Relaxed structures: TiNb2WC2

One point defect at a time was put into TiNb2WC2: C vacancy (next to 2 Nb, 1 Ti and 3 W); W vacancy (site 2 of 2); Ti interstitial. The perfect cell has 24 atoms. Its lattice was held, and the atoms relaxed.

A neutral C vacancy (next to 2 Nb, 1 Ti and 3 W) in TiNb2WC2 (Pm), 24-atom cell, relaxed in r2SCAN:
23
Lattice="4.8688 -3.0705 -0.0083 -4.8688 -3.0705 0.0083 0.0187 3.0705 -10.6831" pbc="T T T"
Nb -1.211 -1.537 -10.272
Nb -1.211 1.537 -10.272
C -2.47 0 -9.387
C 2.413 0 -9.387
Nb 1.182 -1.533 -8.51
Nb 1.182 1.533 -8.51
Nb -1.293 -3.071 -7.464
Nb -1.301 0 -7.479
C -0.009 -1.539 -6.606
C -0.009 1.539 -6.606
W 1.215 -3.071 -5.791
W 1.164 0 -5.754
Nb 3.605 -1.562 -4.809
Nb -1.264 -1.508 -4.801
C 0.133 0 -3.918
W 1.297 -1.665 -3.183
W -3.572 -1.405 -3.175
Ti -1.102 -3.071 -2.195
Ti 3.736 -3.071 -2.199
C -2.419 -1.547 -1.428
C 2.45 -1.523 -1.436
Ti -3.604 -3.071 -0.536
Ti 1.254 -3.071 -0.524

A neutral C vacancy (next to 2 Nb, 1 Ti and 3 W) in TiNb2WC2 (Pm), 24-atom cell, relaxed in PBEsol:
23
Lattice="4.8429 -3.0539 -0.0009 -4.8429 -3.0539 0.0009 0.0025 3.0539 -10.5948" pbc="T T T"
Nb -1.214 -1.528 -10.198
Nb -1.214 1.528 -10.198
C -2.458 0 -9.311
C 2.399 0 -9.303
Nb 1.171 -1.525 -8.431
Nb 1.171 1.525 -8.431
Nb -1.289 -3.054 -7.41
Nb -1.3 0 -7.424
C -0.02 -1.531 -6.558
C -0.02 1.531 -6.558
W 1.19 -3.054 -5.721
W 1.148 0 -5.703
Nb 3.572 -1.552 -4.769
Nb -1.271 -1.502 -4.768
C 0.103 0 -3.891
W 1.268 -1.636 -3.145
W -3.575 -1.418 -3.145
Ti -1.105 -3.054 -2.196
Ti 3.708 -3.054 -2.177
C -2.403 -1.538 -1.417
C 2.439 -1.516 -1.418
Ti -3.577 -3.054 -0.532
Ti 1.258 -3.054 -0.513

A neutral W vacancy (site 2 of 2) in TiNb2WC2 (Pm), 24-atom cell, relaxed in r2SCAN:
23
Lattice="4.8688 -3.0705 -0.0083 -4.8688 -3.0705 0.0083 0.0187 3.0705 -10.6831" pbc="T T T"
Nb -1.224 -1.522 -10.238
Nb -1.224 1.522 -10.238
C -2.531 0 -9.369
C 2.415 0 -9.377
Nb 1.146 -1.522 -8.528
Nb 1.146 1.522 -8.528
Nb -1.262 -3.071 -7.456
Nb -1.397 0 -7.432
C -0.012 -1.482 -6.671
C -0.012 1.482 -6.671
W 1.17 0 -5.865
Nb -1.138 -1.587 -4.812
Nb 3.731 -1.483 -4.82
C 0.137 0 -3.993
C 0.131 -3.071 -3.865
W -3.527 -1.533 -3.203
W 1.342 -1.538 -3.211
Ti 3.695 -3.071 -2.215
Ti -1.197 -3.071 -2.111
C 2.446 -1.551 -1.397
C -2.423 -1.519 -1.389
Ti -3.64 -3.071 -0.532
Ti 1.258 -3.071 -0.504

A neutral W vacancy (site 2 of 2) in TiNb2WC2 (Pm), 24-atom cell, relaxed in PBEsol:
23
Lattice="4.8429 -3.0539 -0.0009 -4.8429 -3.0539 0.0009 0.0025 3.0539 -10.5948" pbc="T T T"
Nb -1.23 -1.514 -10.157
Nb -1.23 1.514 -10.157
C -2.518 0 -9.298
C 2.393 0 -9.292
Nb 1.13 -1.515 -8.446
Nb 1.13 1.515 -8.446
Nb -1.272 -3.054 -7.398
Nb -1.401 0 -7.387
C -0.027 -1.484 -6.609
C -0.027 1.484 -6.609
W 1.146 0 -5.803
Nb -1.153 -1.578 -4.773
Nb 3.69 -1.476 -4.774
C 0.115 0 -3.95
C 0.12 -3.054 -3.881
W -3.529 -1.511 -3.171
W 1.314 -1.543 -3.172
Ti 3.679 -3.054 -2.192
Ti -1.171 -3.054 -2.1
C -2.403 -1.516 -1.382
C 2.439 -1.538 -1.383
Ti -3.607 -3.054 -0.529
Ti 1.262 -3.054 -0.5

A neutral Ti interstitial in TiNb2WC2 (Pm), 24-atom cell, relaxed in r2SCAN:
25
Lattice="4.8688 -3.0705 -0.0083 -4.8688 -3.0705 0.0083 0.0187 3.0705 -10.6831" pbc="T T T"
Nb -1.405 -1.409 -10.389
Nb -1.405 1.409 -10.389
Ti 0.102 -3.071 -9.563
C 2.529 0 -9.402
C -2.565 0 -9.31
Nb 1.373 -1.462 -8.239
Nb 1.373 1.462 -8.239
Nb -1.157 0 -7.514
Nb -1.216 -3.071 -7.395
C 0.029 -1.53 -6.524
C 0.029 1.53 -6.524
W 1.23 -3.071 -5.699
W 1.22 0 -5.675
Nb -1.248 -1.523 -4.812
Nb 3.621 -1.548 -4.82
C 0.018 -3.071 -3.976
C 0.029 0 -3.948
W 1.254 -1.556 -3.189
W -3.614 -1.515 -3.181
Ti -1.188 -3.071 -2.268
Ti 3.678 -3.071 -2.225
C 2.399 -1.585 -1.488
C -2.469 -1.485 -1.48
Ti -3.592 -3.071 -0.81
Ti 1.184 -3.071 -0.494

A neutral Ti interstitial in TiNb2WC2 (Pm), 24-atom cell, relaxed in PBEsol:
25
Lattice="4.8429 -3.0539 -0.0009 -4.8429 -3.0539 0.0009 0.0025 3.0539 -10.5948" pbc="T T T"
Nb -1.397 -1.397 -10.302
Nb -1.397 1.397 -10.302
Ti 0.072 -3.054 -9.479
C 2.514 0 -9.318
C -2.575 0 -9.241
Nb 1.346 -1.449 -8.182
Nb 1.346 1.449 -8.182
Nb -1.174 0 -7.459
Nb -1.232 -3.054 -7.331
C 0.012 -1.52 -6.482
C 0.012 1.52 -6.482
W 1.209 -3.054 -5.661
W 1.199 0 -5.631
Nb -1.249 -1.512 -4.771
Nb 3.594 -1.541 -4.772
C 0.007 -3.054 -3.943
C 0.019 0 -3.907
W -3.604 -1.504 -3.159
W 1.238 -1.55 -3.159
Ti -1.188 -3.054 -2.248
Ti 3.663 -3.054 -2.189
C 2.392 -1.577 -1.474
C -2.45 -1.477 -1.473
Ti -3.553 -3.054 -0.786
Ti 1.196 -3.054 -0.483
